Relaxed structures: InYAl2N4

In strained InYAl2N4, one Al atom in 8 (site 1 of 2) was replaced by Si, Ti or Ge. All runs used one cell of 32 atoms, in which the atoms and the lattice normal to the strained plane relaxed.

InYAl2N4 (P3m1), under +3% of biaxial strain in the (0001) plane (on the ordered crystal's own axes), relaxed in PBEsol (Quantum ESPRESSO):
{"group": "P3m1", "cell": {"a": 3.472, "c": 10.601}, "sites": [["Al", "1a", 0, 0, 0.7687], ["Al", "1c", "2/3", "1/3", 0.9848], ["In", "1a", 0, 0, 0.2347], ["N", "1a", 0, 0, 0.0265], ["N", "1a", 0, 0, 0.5929], ["N", "1c", "2/3", "1/3", 0.3037], ["N", "1c", "2/3", "1/3", 0.8078], ["Y", "1c", "2/3", "1/3", 0.521]]}

Si substituting for Al (site 1 of 2) in InYAl2N4 (P3m1), under +3% of biaxial strain in the (0001) plane (on the ordered crystal's own axes), 1 in 8, relaxed in PBEsol (Quantum ESPRESSO):
{"group": "P3m1", "cell": {"a": 6.943, "c": 10.521}, "sites": [["Al", "1b", "1/3", "2/3", 0.0136], ["Al", "3d", 0.0119, 0.5059, 0.2273], ["Al", "3d", 0.3261, 0.1631, 0.0144], ["In", "1a", 0, 0, 0.7589], ["In", "3d", 0.5009, 0.0018, 0.7675], ["N", "1a", 0, 0, 0.4002], ["N", "1a", 0, 0, 0.9673], ["N", "1b", "1/3", "2/3", 0.1922], ["N", "1b", "1/3", "2/3", 0.7011], ["N", "3d", 0.0013, 0.5006, 0.4041], ["N", "3d", 0.3029, 0.1514, 0.1941], ["N", "3d", 0.3364, 0.1682, 0.6938], ["N", "3d", 0.5014, 0.0028, 0.9841], ["Si", "1a", 0, 0, 0.2363], ["Y", "1b", "1/3", "2/3", 0.4829], ["Y", "3d", 0.3348, 0.1674, 0.4774]]}

Ti substituting for Al (site 1 of 2) in InYAl2N4 (P3m1), under +3% of biaxial strain in the (0001) plane (on the ordered crystal's own axes), 1 in 8, spin-polarized, relaxed in PBEsol (Quantum ESPRESSO):
{"group": "P3m1", "cell": {"a": 6.943, "c": 10.543}, "sites": [["Al", "1b", "1/3", "2/3", 0.0147], ["Al", "3d", 0.0009, 0.5005, 0.2308], ["Al", "3d", 0.3386, 0.1693, 0.0141], ["In", "1a", 0, 0, 0.7681], ["In", "3d", 0.5001, 0.0003, 0.7647], ["N", "1a", 0, 0, 0.3969], ["N", "1a", 0, 0, 0.9829], ["N", "1b", "1/3", "2/3", 0.1934], ["N", "1b", "1/3", "2/3", 0.697], ["N", "3d", 0.3316, 0.1658, 0.6957], ["N", "3d", 0.3398, 0.1699, 0.1936], ["N", "3d", 0.5003, 0.0005, 0.4079], ["N", "3d", 0.5004, 0.0009, 0.9766], ["Ti", "1a", 0, 0, 0.22], ["Y", "1b", "1/3", "2/3", 0.481], ["Y", "3d", 0.3328, 0.1664, 0.4786]]}

Ge substituting for Al (site 1 of 2) in InYAl2N4 (P3m1), under +3% of biaxial strain in the (0001) plane (on the ordered crystal's own axes), 1 in 8, relaxed in PBEsol (Quantum ESPRESSO):
{"group": "P3m1", "cell": {"a": 6.943, "c": 10.653}, "sites": [["Al", "1b", "1/3", "2/3", 0.0148], ["Al", "3d", 0.003, 0.5015, 0.2317], ["Al", "3d", 0.3336, 0.1668, 0.0124], ["Ge", "1a", 0, 0, 0.2315], ["In", "1a", 0, 0, 0.7638], ["In", "3d", 0.0009, 0.5005, 0.7658], ["N", "1a", 0, 0, 0.4055], ["N", "1a", 0, 0, 0.9717], ["N", "1b", "1/3", "2/3", 0.1924], ["N", "1b", "1/3", "2/3", 0.695], ["N", "3d", 0.3342, 0.1671, 0.191], ["N", "3d", 0.3345, 0.1673, 0.696], ["N", "3d", 0.5, 0.0001, 0.9754], ["N", "3d", 0.5005, 0.0009, 0.4068], ["Y", "1b", "1/3", "2/3", 0.4808], ["Y", "3d", 0.3353, 0.1677, 0.4825]]}
